Relaxed structures: Al3BP3As

In Al3BP3As, every As atom was replaced by N or Sb. Each began in the structure of Al3BP3As, and the atoms and the lattice relaxed within its symmetry.

Al3BP3As (Pmm2), relaxed in r2SCAN (our DFT code):
{"group": "Pmm2", "cell": {"a": 3.709, "b": 3.719, "c": 21.762}, "sites": [["Al", "1a", 0, 0, 0.2556], ["Al", "1a", 0, 0, 0.4862], ["Al", "1a", 0, 0, 0.7476], ["Al", "1d", 0.5, 0.5, 0.1253], ["Al", "1d", 0.5, 0.5, 0.6168], ["Al", "1d", 0.5, 0.5, 0.8866], ["As", "1b", 0, 0.5, 0.9573], ["As", "1c", 0.5, 0, 0.8173], ["B", "1a", 0, 0, 0.0103], ["B", "1d", 0.5, 0.5, 0.371], ["P", "1b", 0, 0.5, 0.1906], ["P", "1b", 0, 0.5, 0.4202], ["P", "1b", 0, 0.5, 0.6824], ["P", "1c", 0.5, 0, 0.0592], ["P", "1c", 0.5, 0, 0.3219], ["P", "1c", 0.5, 0, 0.5516]]}

Al3BP3As (Pmm2), relaxed in BEEF-vdW (VASP):
{"group": "Pmm2", "cell": {"a": 3.73, "b": 3.742, "c": 21.879}, "sites": [["Al", "1a", 0, 0, 0.256], ["Al", "1a", 0, 0, 0.4857], ["Al", "1a", 0, 0, 0.7465], ["Al", "1d", 0.5, 0.5, 0.126], ["Al", "1d", 0.5, 0.5, 0.616], ["Al", "1d", 0.5, 0.5, 0.8868], ["As", "1b", 0, 0.5, 0.9581], ["As", "1c", 0.5, 0, 0.8169], ["B", "1a", 0, 0, 0.0114], ["B", "1d", 0.5, 0.5, 0.371], ["P", "1b", 0, 0.5, 0.1911], ["P", "1b", 0, 0.5, 0.4199], ["P", "1b", 0, 0.5, 0.6814], ["P", "1c", 0.5, 0, 0.0601], ["P", "1c", 0.5, 0, 0.3221], ["P", "1c", 0.5, 0, 0.5509]]}

Al3BP3As (Pmm2), relaxed in r2SCAN+D3(BJ) (our DFT code):
{"group": "Pmm2", "cell": {"a": 3.692, "b": 3.702, "c": 21.691}, "sites": [["Al", "1a", 0, 0, 0.2556], ["Al", "1a", 0, 0, 0.4862], ["Al", "1a", 0, 0, 0.7476], ["Al", "1d", 0.5, 0.5, 0.1253], ["Al", "1d", 0.5, 0.5, 0.6168], ["Al", "1d", 0.5, 0.5, 0.8866], ["As", "1b", 0, 0.5, 0.9574], ["As", "1c", 0.5, 0, 0.8173], ["B", "1a", 0, 0, 0.0104], ["B", "1d", 0.5, 0.5, 0.371], ["P", "1b", 0, 0.5, 0.1906], ["P", "1b", 0, 0.5, 0.4201], ["P", "1b", 0, 0.5, 0.6824], ["P", "1c", 0.5, 0, 0.0592], ["P", "1c", 0.5, 0, 0.3219], ["P", "1c", 0.5, 0, 0.5516]]}

Al3BP3As (Pmm2), relaxed in HSE03+SOC (our DFT code):
{"group": "Pmm2", "cell": {"a": 3.703, "b": 3.714, "c": 21.781}, "sites": [["Al", "1a", 0, 0, 0.2558], ["Al", "1a", 0, 0, 0.4859], ["Al", "1a", 0, 0, 0.7474], ["Al", "1d", 0.5, 0.5, 0.1253], ["Al", "1d", 0.5, 0.5, 0.6165], ["Al", "1d", 0.5, 0.5, 0.8869], ["As", "1b", 0, 0.5, 0.9579], ["As", "1c", 0.5, 0, 0.8174], ["B", "1a", 0, 0, 0.0106], ["B", "1d", 0.5, 0.5, 0.3709], ["P", "1b", 0, 0.5, 0.1907], ["P", "1b", 0, 0.5, 0.4197], ["P", "1b", 0, 0.5, 0.6822], ["P", "1c", 0.5, 0, 0.0591], ["P", "1c", 0.5, 0, 0.3222], ["P", "1c", 0.5, 0, 0.5513]]}

Al3BP3As (Pmm2), relaxed in LDA (CP2K):
{"group": "Pmm2", "cell": {"a": 3.667, "b": 3.68, "c": 21.57}, "sites": [["Al", "1a", 0, 0, 0.2558], ["Al", "1a", 0, 0, 0.4857], ["Al", "1a", 0, 0, 0.7476], ["Al", "1d", 0.5, 0.5, 0.1252], ["Al", "1d", 0.5, 0.5, 0.6165], ["Al", "1d", 0.5, 0.5, 0.8871], ["As", "1b", 0, 0.5, 0.958], ["As", "1c", 0.5, 0, 0.8176], ["B", "1a", 0, 0, 0.0108], ["B", "1d", 0.5, 0.5, 0.3709], ["P", "1b", 0, 0.5, 0.1907], ["P", "1b", 0, 0.5, 0.4195], ["P", "1b", 0, 0.5, 0.6822], ["P", "1c", 0.5, 0, 0.0589], ["P", "1c", 0.5, 0, 0.3223], ["P", "1c", 0.5, 0, 0.5512]]}

Al3BP3N (Pmm2), unstable to distortion according to a learned potential, relaxed in PBEsol (our DFT code):
{"group": "Pmm2", "cell": {"a": 3.495, "b": 3.513, "c": 20.143}, "sites": [["Al", "1a", 0, 0, 0.2428], ["Al", "1a", 0, 0, 0.5004], ["Al", "1a", 0, 0, 0.7955], ["Al", "1d", 0.5, 0.5, 0.0953], ["Al", "1d", 0.5, 0.5, 0.6482], ["Al", "1d", 0.5, 0.5, 0.8844], ["B", "1a", 0, 0, 0.9682], ["B", "1d", 0.5, 0.5, 0.3714], ["N", "1b", 0, 0.5, 0.9262], ["N", "1c", 0.5, 0, 0.8411], ["P", "1b", 0, 0.5, 0.1687], ["P", "1b", 0, 0.5, 0.4247], ["P", "1b", 0, 0.5, 0.7213], ["P", "1c", 0.5, 0, 0.0199], ["P", "1c", 0.5, 0, 0.318], ["P", "1c", 0.5, 0, 0.5739]]}

Al3BP3N (Pmm2), unstable to distortion according to a learned potential, relaxed in BEEF-vdW (VASP):
{"group": "Pmm2", "cell": {"a": 3.515, "b": 3.548, "c": 20.277}, "sites": [["Al", "1a", 0, 0, 0.2432], ["Al", "1a", 0, 0, 0.5002], ["Al", "1a", 0, 0, 0.7934], ["Al", "1d", 0.5, 0.5, 0.0966], ["Al", "1d", 0.5, 0.5, 0.647], ["Al", "1d", 0.5, 0.5, 0.8839], ["B", "1a", 0, 0, 0.9703], ["B", "1d", 0.5, 0.5, 0.3716], ["N", "1b", 0, 0.5, 0.9264], ["N", "1c", 0.5, 0, 0.8397], ["P", "1b", 0, 0.5, 0.1697], ["P", "1b", 0, 0.5, 0.4253], ["P", "1b", 0, 0.5, 0.7198], ["P", "1c", 0.5, 0, 0.022], ["P", "1c", 0.5, 0, 0.3177], ["P", "1c", 0.5, 0, 0.5733]]}

Al3BP3N (Pmm2), unstable to distortion according to a learned potential, relaxed in r2SCAN+D3(BJ) (our DFT code):
{"group": "Pmm2", "cell": {"a": 3.488, "b": 3.514, "c": 20.094}, "sites": [["Al", "1a", 0, 0, 0.2429], ["Al", "1a", 0, 0, 0.5007], ["Al", "1a", 0, 0, 0.7946], ["Al", "1d", 0.5, 0.5, 0.0959], ["Al", "1d", 0.5, 0.5, 0.6478], ["Al", "1d", 0.5, 0.5, 0.8837], ["B", "1a", 0, 0, 0.969], ["B", "1d", 0.5, 0.5, 0.3717], ["N", "1b", 0, 0.5, 0.9256], ["N", "1c", 0.5, 0, 0.8403], ["P", "1b", 0, 0.5, 0.1691], ["P", "1b", 0, 0.5, 0.4255], ["P", "1b", 0, 0.5, 0.7207], ["P", "1c", 0.5, 0, 0.021], ["P", "1c", 0.5, 0, 0.3176], ["P", "1c", 0.5, 0, 0.5739]]}

Al3BP3N (Pmm2), unstable to distortion according to a learned potential, relaxed in HSE06 (our DFT code):
{"group": "Pmm2", "cell": {"a": 3.495, "b": 3.516, "c": 20.15}, "sites": [["Al", "1a", 0, 0, 0.2429], ["Al", "1a", 0, 0, 0.5006], ["Al", "1a", 0, 0, 0.795], ["Al", "1d", 0.5, 0.5, 0.0957], ["Al", "1d", 0.5, 0.5, 0.648], ["Al", "1d", 0.5, 0.5, 0.884], ["B", "1a", 0, 0, 0.9685], ["B", "1d", 0.5, 0.5, 0.3716], ["N", "1b", 0, 0.5, 0.926], ["N", "1c", 0.5, 0, 0.8406], ["P", "1b", 0, 0.5, 0.1689], ["P", "1b", 0, 0.5, 0.4252], ["P", "1b", 0, 0.5, 0.7209], ["P", "1c", 0.5, 0, 0.0206], ["P", "1c", 0.5, 0, 0.3177], ["P", "1c", 0.5, 0, 0.5739]]}

Al3BP3N (Pmm2), unstable to distortion according to a learned potential, relaxed in HSE03+SOC (our DFT code):
{"group": "Pmm2", "cell": {"a": 3.497, "b": 3.518, "c": 20.16}, "sites": [["Al", "1a", 0, 0, 0.2429], ["Al", "1a", 0, 0, 0.5006], ["Al", "1a", 0, 0, 0.795], ["Al", "1d", 0.5, 0.5, 0.0956], ["Al", "1d", 0.5, 0.5, 0.648], ["Al", "1d", 0.5, 0.5, 0.884], ["B", "1a", 0, 0, 0.9685], ["B", "1d", 0.5, 0.5, 0.3716], ["N", "1b", 0, 0.5, 0.926], ["N", "1c", 0.5, 0, 0.8406], ["P", "1b", 0, 0.5, 0.1689], ["P", "1b", 0, 0.5, 0.4252], ["P", "1b", 0, 0.5, 0.7209], ["P", "1c", 0.5, 0, 0.0206], ["P", "1c", 0.5, 0, 0.3177], ["P", "1c", 0.5, 0, 0.5739]]}

Al3BP3N (Pmm2), unstable to distortion according to a learned potential, relaxed in LDA (CP2K):
{"group": "Pmm2", "cell": {"a": 3.468, "b": 3.486, "c": 19.986}, "sites": [["Al", "1a", 0, 0, 0.2429], ["Al", "1a", 0, 0, 0.5004], ["Al", "1a", 0, 0, 0.7947], ["Al", "1d", 0.5, 0.5, 0.0958], ["Al", "1d", 0.5, 0.5, 0.6477], ["Al", "1d", 0.5, 0.5, 0.8841], ["B", "1a", 0, 0, 0.9687], ["B", "1d", 0.5, 0.5, 0.3715], ["N", "1b", 0, 0.5, 0.9264], ["N", "1c", 0.5, 0, 0.8405], ["P", "1b", 0, 0.5, 0.1691], ["P", "1b", 0, 0.5, 0.4251], ["P", "1b", 0, 0.5, 0.7206], ["P", "1c", 0.5, 0, 0.0208], ["P", "1c", 0.5, 0, 0.3178], ["P", "1c", 0.5, 0, 0.5737]]}

Al3BP3Sb (Pmm2), relaxed in r2SCAN (our DFT code):
{"group": "Pmm2", "cell": {"a": 3.786, "b": 3.817, "c": 22.232}, "sites": [["Al", "1a", 0, 0, 0.2605], ["Al", "1a", 0, 0, 0.4811], ["Al", "1a", 0, 0, 0.7315], ["Al", "1d", 0.5, 0.5, 0.1356], ["Al", "1d", 0.5, 0.5, 0.6062], ["Al", "1d", 0.5, 0.5, 0.8868], ["B", "1a", 0, 0, 0.0245], ["B", "1d", 0.5, 0.5, 0.371], ["P", "1b", 0, 0.5, 0.1982], ["P", "1b", 0, 0.5, 0.4185], ["P", "1b", 0, 0.5, 0.6697], ["P", "1c", 0.5, 0, 0.0724], ["P", "1c", 0.5, 0, 0.3238], ["P", "1c", 0.5, 0, 0.5442], ["Sb", "1b", 0, 0.5, 0.9659], ["Sb", "1c", 0.5, 0, 0.8101]]}

Al3BP3Sb (Pmm2), relaxed in PBEsol (our DFT code):
{"group": "Pmm2", "cell": {"a": 3.75, "b": 3.806, "c": 22.232}, "sites": [["Al", "1a", 0, 0, 0.2611], ["Al", "1a", 0, 0, 0.4795], ["Al", "1a", 0, 0, 0.7307], ["Al", "1d", 0.5, 0.5, 0.1358], ["Al", "1d", 0.5, 0.5, 0.605], ["Al", "1d", 0.5, 0.5, 0.8874], ["B", "1a", 0, 0, 0.0261], ["B", "1d", 0.5, 0.5, 0.3706], ["P", "1b", 0, 0.5, 0.1987], ["P", "1b", 0, 0.5, 0.417], ["P", "1b", 0, 0.5, 0.6693], ["P", "1c", 0.5, 0, 0.0722], ["P", "1c", 0.5, 0, 0.3248], ["P", "1c", 0.5, 0, 0.5433], ["Sb", "1b", 0, 0.5, 0.9678], ["Sb", "1c", 0.5, 0, 0.8107]]}

Al3BP3Sb (Pmm2), relaxed in BEEF-vdW (VASP):
{"group": "Pmm2", "cell": {"a": 3.804, "b": 3.84, "c": 22.368}, "sites": [["Al", "1a", 0, 0, 0.2609], ["Al", "1a", 0, 0, 0.4803], ["Al", "1a", 0, 0, 0.7302], ["Al", "1d", 0.5, 0.5, 0.1364], ["Al", "1d", 0.5, 0.5, 0.6051], ["Al", "1d", 0.5, 0.5, 0.8871], ["B", "1a", 0, 0, 0.0261], ["B", "1d", 0.5, 0.5, 0.3708], ["P", "1b", 0, 0.5, 0.1988], ["P", "1b", 0, 0.5, 0.418], ["P", "1b", 0, 0.5, 0.6686], ["P", "1c", 0.5, 0, 0.0733], ["P", "1c", 0.5, 0, 0.324], ["P", "1c", 0.5, 0, 0.5434], ["Sb", "1b", 0, 0.5, 0.9671], ["Sb", "1c", 0.5, 0, 0.8098]]}

Al3BP3Sb (Pmm2), relaxed in r2SCAN+D3(BJ) (our DFT code):
{"group": "Pmm2", "cell": {"a": 3.768, "b": 3.801, "c": 22.151}, "sites": [["Al", "1a", 0, 0, 0.2605], ["Al", "1a", 0, 0, 0.481], ["Al", "1a", 0, 0, 0.7314], ["Al", "1d", 0.5, 0.5, 0.1357], ["Al", "1d", 0.5, 0.5, 0.6061], ["Al", "1d", 0.5, 0.5, 0.8868], ["B", "1a", 0, 0, 0.0247], ["B", "1d", 0.5, 0.5, 0.3709], ["P", "1b", 0, 0.5, 0.1982], ["P", "1b", 0, 0.5, 0.4184], ["P", "1b", 0, 0.5, 0.6696], ["P", "1c", 0.5, 0, 0.0724], ["P", "1c", 0.5, 0, 0.3238], ["P", "1c", 0.5, 0, 0.5442], ["Sb", "1b", 0, 0.5, 0.966], ["Sb", "1c", 0.5, 0, 0.8101]]}

Al3BP3Sb (Pmm2), relaxed in HSE06 (our DFT code):
{"group": "Pmm2", "cell": {"a": 3.78, "b": 3.803, "c": 22.228}, "sites": [["Al", "1a", 0, 0, 0.2601], ["Al", "1a", 0, 0, 0.4814], ["Al", "1a", 0, 0, 0.7323], ["Al", "1d", 0.5, 0.5, 0.1349], ["Al", "1d", 0.5, 0.5, 0.6068], ["Al", "1d", 0.5, 0.5, 0.8872], ["B", "1a", 0, 0, 0.0242], ["B", "1d", 0.5, 0.5, 0.3709], ["P", "1b", 0, 0.5, 0.1978], ["P", "1b", 0, 0.5, 0.4183], ["P", "1b", 0, 0.5, 0.6701], ["P", "1c", 0.5, 0, 0.0716], ["P", "1c", 0.5, 0, 0.3238], ["P", "1c", 0.5, 0, 0.5444], ["Sb", "1b", 0, 0.5, 0.966], ["Sb", "1c", 0.5, 0, 0.8104]]}

Al3BP3Sb (Pmm2), relaxed in HSE03+SOC (our DFT code):
{"group": "Pmm2", "cell": {"a": 3.779, "b": 3.808, "c": 22.243}, "sites": [["Al", "1a", 0, 0, 0.2603], ["Al", "1a", 0, 0, 0.4812], ["Al", "1a", 0, 0, 0.7321], ["Al", "1d", 0.5, 0.5, 0.1351], ["Al", "1d", 0.5, 0.5, 0.6065], ["Al", "1d", 0.5, 0.5, 0.8871], ["B", "1a", 0, 0, 0.0244], ["B", "1d", 0.5, 0.5, 0.3709], ["P", "1b", 0, 0.5, 0.1979], ["P", "1b", 0, 0.5, 0.4182], ["P", "1b", 0, 0.5, 0.6699], ["P", "1c", 0.5, 0, 0.0718], ["P", "1c", 0.5, 0, 0.3239], ["P", "1c", 0.5, 0, 0.5443], ["Sb", "1b", 0, 0.5, 0.9661], ["Sb", "1c", 0.5, 0, 0.8104]]}

Al3BP3Sb (Pmm2), relaxed in LDA (CP2K):
{"group": "Pmm2", "cell": {"a": 3.731, "b": 3.78, "c": 22.011}, "sites": [["Al", "1a", 0, 0, 0.2608], ["Al", "1a", 0, 0, 0.4802], ["Al", "1a", 0, 0, 0.7315], ["Al", "1d", 0.5, 0.5, 0.1355], ["Al", "1d", 0.5, 0.5, 0.6057], ["Al", "1d", 0.5, 0.5, 0.8871], ["B", "1a", 0, 0, 0.0252], ["B", "1d", 0.5, 0.5, 0.3708], ["P", "1b", 0, 0.5, 0.1983], ["P", "1b", 0, 0.5, 0.4176], ["P", "1b", 0, 0.5, 0.6698], ["P", "1c", 0.5, 0, 0.0719], ["P", "1c", 0.5, 0, 0.3244], ["P", "1c", 0.5, 0, 0.5439], ["Sb", "1b", 0, 0.5, 0.9666], ["Sb", "1c", 0.5, 0, 0.8108]]}

Al3BP3Sb (Pmm2), held on the lattice of Al3BP3As, relaxed in r2SCAN (our DFT code):
{"group": "Pmm2", "cell": {"a": 3.71, "b": 3.72, "c": 21.756}, "sites": [["Al", "1a", 0, 0, 0.2608], ["Al", "1a", 0, 0, 0.4806], ["Al", "1a", 0, 0, 0.7313], ["Al", "1d", 0.5, 0.5, 0.1359], ["Al", "1d", 0.5, 0.5, 0.6058], ["Al", "1d", 0.5, 0.5, 0.8872], ["B", "1a", 0, 0, 0.0256], ["B", "1d", 0.5, 0.5, 0.3708], ["P", "1b", 0, 0.5, 0.1982], ["P", "1b", 0, 0.5, 0.4176], ["P", "1b", 0, 0.5, 0.6693], ["P", "1c", 0.5, 0, 0.0722], ["P", "1c", 0.5, 0, 0.3242], ["P", "1c", 0.5, 0, 0.5437], ["Sb", "1b", 0, 0.5, 0.9666], ["Sb", "1c", 0.5, 0, 0.8101]]}

Al3BP3Sb (Pmm2), held on the lattice of Al3BP3As, relaxed in PBEsol (our DFT code):
{"group": "Pmm2", "cell": {"a": 3.693, "b": 3.705, "c": 21.758}, "sites": [["Al", "1a", 0, 0, 0.2614], ["Al", "1a", 0, 0, 0.4793], ["Al", "1a", 0, 0, 0.7306], ["Al", "1d", 0.5, 0.5, 0.1361], ["Al", "1d", 0.5, 0.5, 0.6049], ["Al", "1d", 0.5, 0.5, 0.888], ["B", "1a", 0, 0, 0.027], ["B", "1d", 0.5, 0.5, 0.3705], ["P", "1b", 0, 0.5, 0.1986], ["P", "1b", 0, 0.5, 0.4162], ["P", "1b", 0, 0.5, 0.6688], ["P", "1c", 0.5, 0, 0.0719], ["P", "1c", 0.5, 0, 0.325], ["P", "1c", 0.5, 0, 0.5427], ["Sb", "1b", 0, 0.5, 0.9682], ["Sb", "1c", 0.5, 0, 0.8106]]}

Al3BP3Sb (Pmm2), held on the lattice of Al3BP3As, relaxed in BEEF-vdW (VASP):
{"group": "Pmm2", "cell": {"a": 3.73, "b": 3.742, "c": 21.873}, "sites": [["Al", "1a", 0, 0, 0.2613], ["Al", "1a", 0, 0, 0.4798], ["Al", "1a", 0, 0, 0.73], ["Al", "1d", 0.5, 0.5, 0.1366], ["Al", "1d", 0.5, 0.5, 0.6048], ["Al", "1d", 0.5, 0.5, 0.8876], ["B", "1a", 0, 0, 0.0271], ["B", "1d", 0.5, 0.5, 0.3707], ["P", "1b", 0, 0.5, 0.1988], ["P", "1b", 0, 0.5, 0.4172], ["P", "1b", 0, 0.5, 0.6683], ["P", "1c", 0.5, 0, 0.0731], ["P", "1c", 0.5, 0, 0.3244], ["P", "1c", 0.5, 0, 0.5429], ["Sb", "1b", 0, 0.5, 0.9677], ["Sb", "1c", 0.5, 0, 0.8098]]}

Al3BP3Sb (Pmm2), held on the lattice of Al3BP3As, relaxed in r2SCAN+D3(BJ) (our DFT code):
{"group": "Pmm2", "cell": {"a": 3.693, "b": 3.703, "c": 21.684}, "sites": [["Al", "1a", 0, 0, 0.2609], ["Al", "1a", 0, 0, 0.4805], ["Al", "1a", 0, 0, 0.7312], ["Al", "1d", 0.5, 0.5, 0.1359], ["Al", "1d", 0.5, 0.5, 0.6057], ["Al", "1d", 0.5, 0.5, 0.8873], ["B", "1a", 0, 0, 0.0258], ["B", "1d", 0.5, 0.5, 0.3708], ["P", "1b", 0, 0.5, 0.1983], ["P", "1b", 0, 0.5, 0.4175], ["P", "1b", 0, 0.5, 0.6693], ["P", "1c", 0.5, 0, 0.0722], ["P", "1c", 0.5, 0, 0.3243], ["P", "1c", 0.5, 0, 0.5436], ["Sb", "1b", 0, 0.5, 0.9667], ["Sb", "1c", 0.5, 0, 0.8101]]}

Al3BP3Sb (Pmm2), held on the lattice of Al3BP3As, relaxed in HSE06 (our DFT code):
{"group": "Pmm2", "cell": {"a": 3.701, "b": 3.712, "c": 21.763}, "sites": [["Al", "1a", 0, 0, 0.2605], ["Al", "1a", 0, 0, 0.4808], ["Al", "1a", 0, 0, 0.7319], ["Al", "1d", 0.5, 0.5, 0.1353], ["Al", "1d", 0.5, 0.5, 0.6063], ["Al", "1d", 0.5, 0.5, 0.8875], ["B", "1a", 0, 0, 0.0251], ["B", "1d", 0.5, 0.5, 0.3708], ["P", "1b", 0, 0.5, 0.198], ["P", "1b", 0, 0.5, 0.4175], ["P", "1b", 0, 0.5, 0.6697], ["P", "1c", 0.5, 0, 0.0716], ["P", "1c", 0.5, 0, 0.3243], ["P", "1c", 0.5, 0, 0.5439], ["Sb", "1b", 0, 0.5, 0.9665], ["Sb", "1c", 0.5, 0, 0.8103]]}

Al3BP3Sb (Pmm2), held on the lattice of Al3BP3As, relaxed in HSE03+SOC (our DFT code):
{"group": "Pmm2", "cell": {"a": 3.703, "b": 3.715, "c": 21.775}, "sites": [["Al", "1a", 0, 0, 0.2607], ["Al", "1a", 0, 0, 0.4806], ["Al", "1a", 0, 0, 0.7317], ["Al", "1d", 0.5, 0.5, 0.1355], ["Al", "1d", 0.5, 0.5, 0.6061], ["Al", "1d", 0.5, 0.5, 0.8875], ["B", "1a", 0, 0, 0.0253], ["B", "1d", 0.5, 0.5, 0.3708], ["P", "1b", 0, 0.5, 0.1981], ["P", "1b", 0, 0.5, 0.4174], ["P", "1b", 0, 0.5, 0.6696], ["P", "1c", 0.5, 0, 0.0717], ["P", "1c", 0.5, 0, 0.3244], ["P", "1c", 0.5, 0, 0.5437], ["Sb", "1b", 0, 0.5, 0.9667], ["Sb", "1c", 0.5, 0, 0.8103]]}

Al3BP3Sb (Pmm2), held on the lattice of Al3BP3As, relaxed in LDA (CP2K):
{"group": "Pmm2", "cell": {"a": 3.668, "b": 3.681, "c": 21.56}, "sites": [["Al", "1a", 0, 0, 0.2611], ["Al", "1a", 0, 0, 0.4799], ["Al", "1a", 0, 0, 0.7312], ["Al", "1d", 0.5, 0.5, 0.1358], ["Al", "1d", 0.5, 0.5, 0.6055], ["Al", "1d", 0.5, 0.5, 0.8876], ["B", "1a", 0, 0, 0.0261], ["B", "1d", 0.5, 0.5, 0.3707], ["P", "1b", 0, 0.5, 0.1983], ["P", "1b", 0, 0.5, 0.4168], ["P", "1b", 0, 0.5, 0.6694], ["P", "1c", 0.5, 0, 0.0718], ["P", "1c", 0.5, 0, 0.3247], ["P", "1c", 0.5, 0, 0.5433], ["Sb", "1b", 0, 0.5, 0.967], ["Sb", "1c", 0.5, 0, 0.8106]]}
